Relaxed structures: MnCu2Ga

In MnCu2Ga, every Cu atom was replaced by Fe, Ni or Ag. Each began in the structure of MnCu2Ga, and the atoms and the lattice relaxed within its symmetry.

MnCu2Ga (P4/mmm), spin-polarized, relaxed in PBEsol (Quantum ESPRESSO):
{"group": "P4/mmm", "cell": {"a": 3.598, "c": 3.77}, "sites": [["Cu", "2e", 0, 0.5, 0.5], ["Ga", "1c", 0.5, 0.5, 0], ["Mn", "1a", 0, 0, 0]]}

MnFe2Ga (P4/mmm), spin-polarized, not the ground state, relaxed in PBEsol (Quantum ESPRESSO):
{"group": "P4/mmm", "cell": {"a": 3.517, "c": 7.612}, "sites": [["Fe", "4i", 0, 0.5, 0.2532], ["Ga", "1c", 0.5, 0.5, 0], ["Ga", "1d", 0.5, 0.5, 0.5], ["Mn", "1a", 0, 0, 0], ["Mn", "1b", 0, 0, 0.5]]}

MnNi2Ga (P4/mmm), spin-polarized, not the ground state, relaxed in PBEsol (Quantum ESPRESSO):
{"group": "P4/mmm", "cell": {"a": 3.688, "c": 3.443}, "sites": [["Ga", "1c", 0.5, 0.5, 0], ["Mn", "1a", 0, 0, 0], ["Ni", "2e", 0, 0.5, 0.5]]}

MnAg2Ga (P4/mmm), held on the lattice of MnCu2Ga, spin-polarized, relaxed in PBEsol (Quantum ESPRESSO):
{"group": "P4/mmm", "cell": {"a": 3.598, "c": 3.77}, "sites": [["Ag", "2e", 0, 0.5, 0.5], ["Ga", "1c", 0.5, 0.5, 0], ["Mn", "1a", 0, 0, 0]]}
